Relaxed structures: VCo2NiSi2

In VCo2NiSi2, every Co atom was replaced by Mo, Ru or Pt. Each began in the structure of VCo2NiSi2, and the atoms and the lattice relaxed within its symmetry.

VPt2NiSi2 (Pmc21), held on the lattice of VCo2NiSi2, spin-polarized, relaxed in PBE (VASP):
{"group": "Pmc2_1", "cell": {"a": 3.588, "b": 6.77, "c": 5.833}, "sites": [["Ni", "2b", 0.5, 0.0904, 0.4762], ["Pt", "2a", 0, 0.1832, 0.1513], ["Pt", "2b", 0.5, 0.3123, 0.8465], ["Si", "2a", 0, 0.1282, 0.7368], ["Si", "2b", 0.5, 0.3673, 0.2574], ["V", "2a", 0, 0.4272, 0.5317]]}
